Relaxed structures: Pt3Zn

Films of Pt3Zn with (111) faces were cut to different thicknesses. Each has the bulk's composition, and bare surfaces. The in-plane lattice was held at the bulk's, and all atoms relaxed.

Pt3Zn (Pm-3m), relaxed in LDA (Quantum ESPRESSO):
{"group": "Pm-3m", "cell": {"a": 3.844}, "sites": [["Pt", "3c", 0, 0.5, 0.5], ["Zn", "1a", 0, 0, 0]]}

The (111) surface of Pt3Zn (Pm-3m), 4.5 Å film, relaxed in LDA (Quantum ESPRESSO):
8
Lattice="5.436 0 0 -2.718 4.7077 0 0 0 15.2264" pbc="T T F"
Pt 0 1.603 6.523
Zn 2.718 1.569 6.473
Pt -1.33 3.906 6.523
Pt 1.33 3.906 6.523
Pt 1.388 0.801 8.703
Pt 4.048 0.801 8.703
Pt 2.718 3.105 8.703
Zn 0 3.138 8.753

The (111) surface of Pt3Zn (Pm-3m), 6.7 Å film, relaxed in LDA (Quantum ESPRESSO):
12
Lattice="5.436 0 0 -2.718 4.7077 0 0 0 17.4528" pbc="T T F"
Pt 0 1.59 6.55
Zn 2.718 1.569 6.457
Pt -1.341 3.913 6.55
Pt 1.341 3.913 6.55
Pt 1.359 0.785 8.726
Pt 4.077 0.785 8.726
Zn 0 3.138 8.726
Pt 2.718 3.138 8.726
Pt -1.341 2.364 10.903
Pt 1.341 2.364 10.903
Pt 0 4.687 10.903
Zn 0 0 10.996

The (111) surface of Pt3Zn (Pm-3m), 8.9 Å film, relaxed in LDA (Quantum ESPRESSO):
16
Lattice="5.436 0 0 -2.718 4.7077 0 0 0 19.6792" pbc="T T F"
Zn 2.718 1.569 6.463
Pt 0 1.581 6.559
Pt -1.349 3.917 6.559
Pt 1.349 3.917 6.559
Pt 1.365 0.788 8.748
Pt 4.071 0.788 8.748
Zn 0 3.138 8.731
Pt 2.718 3.132 8.748
Zn 0 0 10.948
Pt 2.718 0.007 10.931
Pt 1.365 2.351 10.931
Pt 4.071 2.351 10.931
Pt 0 1.557 13.12
Pt -1.369 3.929 13.12
Pt 1.369 3.929 13.12
Zn 2.718 1.569 13.216
